Trigonal Zr2Ti2W3N7 from first principles

This crystal was derived from Zr2Ti2Cr3N7 (R3m; itself made from TiN by substitution) by replacing Cr by W.

Method
We optimised the atoms and lattice with plane-wave PBEsol, keeping the symmetry. We then ran the hybrid HSE06 on the result. For comparison we relaxed it with the machine-learned potential PET-OMat-S.

Computing times, on virtual CPUs of a shared AMD EPYC server
Method | k-points | One run
PBEsol | 11×11×11 | 2.9 min on 1 CPU
r2SCAN | 11×11×11 | 2.8 min on 1 CPU
HSE06 | 10×10×10 | 92 s on 16 CPUs
PET-OMat-S | n/a | under 1 s on 1 CPU
One run is the wall time to compute the 14-atom cell from scratch, at fixed geometry with those k-points, plus any analysis of its bands, orbitals and charges, which differs between methods.

A machine-learned potential finds that this structure, once disturbed, distorts and gains at least 80 meV per atom. HSE06 tends to make a metal's bands too wide and its moments too large, so a GGA is often nearer to measurement. The density of states is a broadened average over interpolated bands, and can be 20% or more from the value at the Fermi level itself.

Structure
The crystal is trigonal (R3m). Its primitive cell in POSCAR format:
Zr2Ti2W3N7
1.0
-3.0665 0 0
1.5333 -2.6557 0
1.5333 0.8852 17.6501
N Ti W Zr
7 2 3 2
Direct
0.2931 0.6465 0.9396
0.857 0.9285 0.7855
0.4178 0.2089 0.6267
0.9961 0.498 0.4941
0.569 0.7845 0.3535
0.1476 0.0738 0.2214
0.721 0.3605 0.0814
0.7083 0.8541 0.5624
0.8561 0.4281 0.2842
0.0026 0.0013 0.0038
0.2834 0.1417 0.4251
0.4366 0.7183 0.1548
0.5739 0.287 0.8609
0.1376 0.5688 0.7064

Properties
Method | Formation energy (eV/atom) | Volume per atom (Å³) | Bulk modulus (GPa) | Density of states within 0.4 eV of E_F (states/eV per atom)
PBEsol | −1.088 | 10.27 | n/a | 0.46
HSE06 | n/a | n/a | n/a | 0.38
PET-OMat-S | −0.963 | 10.62 | 285 | n/a

It has no band gap in PBEsol, and the states at the Fermi level are mainly W d and Ti d. It has none in HSE06 either.

Stability
At 0 K, PET-OMat-S finds it unstable, with imaginary vibration in a supercell of 56 atoms (down to 230i cm⁻¹).